Relaxed structures: Hf2Ti7

Films of Hf2Ti7 with (010) faces were cut to different thicknesses. Each has the bulk's composition, and bare surfaces. Indices refer to the conventional cell of the ordered crystal (Amm2). On the hexagonal axes of the simpler crystal in which Ti and Hf aren't told apart, (010) is of the type {11-20}. The in-plane lattice was held at the bulk's, and all atoms relaxed.

The (010) surface of Hf2Ti7 (Amm2), 6.8 Å film, relaxed in LDA (Quantum ESPRESSO):
9
Lattice="7.8802 0 0 0 2.8458 0 0 0 17.6569" pbc="T T F"
Ti 2.628 1.423 6.566
Ti 5.307 1.423 6.605
Ti 7.826 0 6.661
Hf 3.974 0 8.828
Hf 1.289 1.423 8.828
Ti 6.557 1.423 8.828
Ti 7.826 0 10.995
Ti 2.628 1.423 11.091
Ti 5.307 1.423 11.052

The (010) surface of Hf2Ti7 (Amm2), 13.6 Å film, relaxed in LDA (Quantum ESPRESSO):
18
Lattice="7.8802 0 0 0 2.8458 0 0 0 24.4489" pbc="T T F"
Ti 2.629 1.423 6.558
Ti 5.278 1.423 6.577
Ti 7.809 0 6.712
Hf 3.988 0 8.739
Hf 1.28 1.423 8.811
Ti 6.567 1.423 8.796
Ti 5.257 1.423 11.14
Ti 7.872 0 11.184
Ti 2.661 1.423 11.164
Ti 3.932 0 13.265
Ti 1.317 1.423 13.309
Ti 6.601 1.423 13.285
Hf 5.22 1.423 15.638
Hf 0.048 0 15.71
Ti 2.627 1.423 15.653
Ti 3.869 0 17.737
Ti 1.338 1.423 17.872
Ti 6.569 1.423 17.891

The (010) surface of Hf2Ti7 (Amm2), 20.4 Å film, relaxed in LDA (Quantum ESPRESSO):
27
Lattice="7.8802 0 0 0 2.8458 0 0 0 31.2409" pbc="T T F"
Ti 2.623 1.423 6.56
Ti 5.27 1.423 6.581
Ti 7.806 0 6.717
Hf 3.981 0 8.746
Hf 1.276 1.423 8.814
Ti 6.56 1.423 8.799
Ti 5.258 1.423 11.137
Ti 7.862 0 11.177
Ti 2.656 1.423 11.162
Ti 3.928 0 13.302
Ti 1.345 1.423 13.312
Ti 6.577 1.423 13.295
Hf 0.06 0 15.62
Ti 2.636 1.423 15.62
Hf 5.222 1.423 15.62
Ti 3.928 0 17.939
Ti 1.345 1.423 17.929
Ti 6.577 1.423 17.946
Ti 7.862 0 20.064
Ti 2.656 1.423 20.079
Ti 5.258 1.423 20.104
Hf 1.276 1.423 22.427
Ti 6.56 1.423 22.442
Hf 3.981 0 22.495
Ti 7.806 0 24.524
Ti 2.623 1.423 24.681
Ti 5.27 1.423 24.66
